Relaxed structures: Ni3Sb

The crystal structure of Ni3Sb was changed from Pmmn to Fm-3m, Pm-3m or P63/mmc. The composition was held, and the atoms and the lattice relaxed within each structure's symmetry.

Ni3Sb (Pm-3m), relaxed in PBE (VASP):
{"group": "Pm-3m", "cell": {"a": 3.736}, "sites": [["Ni", "3c", 0, 0.5, 0.5], ["Sb", "1a", 0, 0, 0]]}

Ni3Sb (P63/mmc), relaxed in PBE (VASP):
{"group": "P6_3/mmc", "cell": {"a": 5.301, "c": 4.277}, "sites": [["Ni", "6h", 0.1623, 0.3245, 0.25], ["Sb", "2d", "1/3", "2/3", 0.75]]}
